Tetragonal TaNbCrN3 from first principles

TaNbCrN3 was built from TaNbVN3 (I4mm; itself made from NbN by substitution) by replacing V by Cr.

How was it computed?
VASP relaxed the cell in PBEsol, with PBE PAW potentials (N, Cr_pv, Nb_sv, Ta_pv), a 520 eV cutoff, Gaussian smearing of 0.1 eV. A copy was also relaxed with the machine-learned potential PET-OMat-S.

Computing times, on virtual CPUs of a shared server
Method | k-points | One run
PBEsol (VASP) | 12×12×12 | 5.3 min on 1 CPU
PET-OMat-S | n/a | under 1 s on 1 CPU
One run is the wall time to compute the 6-atom cell from scratch, at fixed geometry with those k-points, plus any analysis of its bands, orbitals and charges, which differs between methods.

The density of states is a broadened average over interpolated bands, and can be 20% or more from the value at the Fermi level itself. Bulk TaNbCrN3 was computed with parallel spins. At its relaxed geometry under PBEsol, the lower of two antiparallel starts ends about 60 meV per magnetic atom lower, so the moment, gap and stability given are not the ground state's.

Where are the atoms?
data_TaNbCrN3
_symmetry_space_group_name_H-M 'I4mm'
_symmetry_Int_Tables_number 107
_cell_length_a 3.048
_cell_length_b 3.048
_cell_length_c 12.849
_cell_angle_alpha 90
_cell_angle_beta 90
_cell_angle_gamma 90
loop_
_atom_site_label
_atom_site_fract_x
_atom_site_fract_y
_atom_site_fract_z
N1 0 0 0.9981
N2 0 0 0.6597
N3 0 0 0.3422
Cr1 0 0 0.5024
Nb1 0 0 0.1645
Ta1 0 0 0.8331

What does the calculation predict?
Formation energy (eV/atom): PBEsol gives −0.958, PET-OMat-S gives −0.789
Spin moment per atom (μB): PBEsol gives 0.40
Volume per atom (Å³): PBEsol gives 9.95, PET-OMat-S gives 10.38
Density of states at E_F (states/eV per atom): PBEsol gives 0.48

It has no band gap in PBEsol, and the states at the Fermi level are mainly Cr d and Nb d.

What is known of its stability?
At 0 K, PET-OMat-S finds it unstable, with imaginary vibration at the zone centre (down to 110i cm⁻¹).